Relaxed structures: AlBNAs

In AlBNAs, every Al atom was replaced by Ga or In. Each began in the structure of AlBNAs, and the atoms and the lattice relaxed within its symmetry.

GaBNAs (P-6m2), unstable to distortion according to a learned potential, relaxed in PBE+D3(BJ) (VASP):
{"group": "P-6m2", "cell": {"a": 3.292, "c": 7.147}, "sites": [["As", "1d", "1/3", "2/3", 0.5], ["B", "1b", 0, 0, 0.5], ["Ga", "1e", "2/3", "1/3", 0], ["N", "1a", 0, 0, 0]]}

InBNAs (P-6m2), unstable to distortion according to a learned potential, relaxed in PBE+D3(BJ) (VASP):
{"group": "P-6m2", "cell": {"a": 3.487, "c": 6.936}, "sites": [["As", "1d", "1/3", "2/3", 0.5], ["B", "1b", 0, 0, 0.5], ["In", "1e", "2/3", "1/3", 0], ["N", "1a", 0, 0, 0]]}

GaBNAs (P-6m2), held on the lattice of AlBNAs, relaxed in PBE+D3(BJ) (VASP):
{"group": "P-6m2", "cell": {"a": 3.254, "c": 7.108}, "sites": [["As", "1d", "1/3", "2/3", 0.5], ["B", "1b", 0, 0, 0.5], ["Ga", "1e", "2/3", "1/3", 0], ["N", "1a", 0, 0, 0]]}
